Relaxed structures: In2Ga5AlN8

In In2Ga5AlN8, every Ga atom was replaced by B or Sc. Each began in the structure of In2Ga5AlN8, and the atoms and the lattice relaxed within its symmetry.

In2Sc5AlN8 (P3m1), held on the lattice of In2Ga5AlN8, relaxed in PBE (VASP):
{"group": "P3m1", "cell": {"a": 3.291, "c": 21.582}, "sites": [["Al", "1a", 0, 0, 0.1203], ["In", "1c", "2/3", "1/3", 0.2418], ["In", "1c", "2/3", "1/3", 0.502], ["N", "1a", 0, 0, 0.2051], ["N", "1a", 0, 0, 0.4644], ["N", "1a", 0, 0, 0.7237], ["N", "1a", 0, 0, 0.9726], ["N", "1c", "2/3", "1/3", 0.0981], ["N", "1c", "2/3", "1/3", 0.3395], ["N", "1c", "2/3", "1/3", 0.5999], ["N", "1c", "2/3", "1/3", 0.8481], ["Sc", "1a", 0, 0, 0.3699], ["Sc", "1a", 0, 0, 0.6293], ["Sc", "1a", 0, 0, 0.8783], ["Sc", "1c", "2/3", "1/3", 0.003], ["Sc", "1c", "2/3", "1/3", 0.7539]]}
